Relaxed structures: AlNbO4

In AlNbO4, one Al atom in 4 was replaced by Si, Co or Zn. All runs used one cell of 24 atoms, in which the atoms and the lattice relaxed.

Si substituting for Al in AlNbO4 (Pnc2), 1 in 4, spin-polarized, relaxed in PBEsol:
24
Lattice="4.6223 0 -4.8694 4.5366 0 4.7876 -4.5794 -5.3923 0.0409" pbc="T T T"
O 1.345 -3.348 -4.001
O 3.396 -2.148 -3.277
Al 2.315 -3.585 -2.461
Al 4.601 -0.893 -2.455
O 1.153 -2.038 -1.659
O 1.114 -4.825 -1.598
O 5.806 -2.148 -1.633
O 3.248 -3.319 -0.9
O 3.62 -0.649 -0.914
O -1.302 -3.348 -0.828
Nb 6.869 -1.666 -0.061
Nb 0.039 -4.388 -0.012
Nb 4.541 -4.388 -0.029
Nb 2.29 -1.65 -0.02
O 1.332 -3.319 0.859
O 5.524 -0.659 0.911
O 0.959 -0.649 0.873
O -1.046 -4.87 1.628
O 3.465 -4.825 1.557
O 3.426 -2.038 1.618
Al 2.264 -3.585 2.42
Si 4.558 -0.843 2.373
O 1.003 -4.87 3.2
O 3.592 -0.659 3.836

Co substituting for Al in AlNbO4 (Pnc2), 1 in 4, relaxed in PBEsol:
24
Lattice="4.6156 0 -4.8442 4.5823 0 4.8126 -4.5989 -5.4171 0.0158" pbc="T T T"
O 1.326 -3.372 -3.963
O 3.388 -2.16 -3.26
Al 2.296 -3.582 -2.416
Al 4.607 -0.912 -2.43
O 1.09 -4.856 -1.575
O 5.827 -2.16 -1.6
O 1.227 -2.139 -1.575
O -1.309 -3.372 -0.865
O 3.284 -3.345 -0.888
O 3.62 -0.641 -0.9
Nb 0.024 -4.376 -0.013
Nb 4.575 -4.376 -0.003
Nb 6.898 -1.67 -0.024
Nb 2.299 -1.633 -0.008
O 1.315 -3.345 0.872
O 5.592 -0.651 0.855
O 0.979 -0.641 0.884
O -1.073 -4.867 1.575
O 3.509 -4.856 1.559
O 3.372 -2.139 1.559
Al 2.303 -3.582 2.401
Co 4.591 -0.811 2.398
O 1.056 -4.867 3.253
O 3.589 -0.651 3.942

Zn substituting for Al in AlNbO4 (Pnc2), 1 in 4, spin-polarized, relaxed in PBEsol (doubtful):
24
Lattice="4.6148 0 -4.8602 4.6365 0 4.8805 -4.6257 -5.5282 -0.0102" pbc="T T T"
O 1.272 -3.396 -3.971
O 3.373 -2.145 -3.255
O -1.027 -4.935 -3.199
Al 2.287 -3.642 -2.42
Al 4.62 -0.896 -2.425
O 1.016 -4.935 -1.671
O 5.868 -2.145 -1.595
O 1.297 -2.282 -1.534
O 3.343 -3.467 -0.884
O -1.283 -3.396 -0.899
O 3.621 -0.677 -0.843
Nb 4.698 -4.473 -0.063
Nb 2.313 -1.74 0.005
Nb 6.938 -1.715 0.015
Nb -0.072 -4.473 0.073
O 5.674 -0.589 0.782
O 1.283 -3.467 0.894
O 1.005 -0.677 0.853
O -1.163 -4.852 1.55
O 3.328 -2.282 1.545
Al 2.338 -3.642 2.43
Zn 4.631 -1.073 2.445
O 1.174 -4.852 3.321
O 3.588 -0.589 4.109
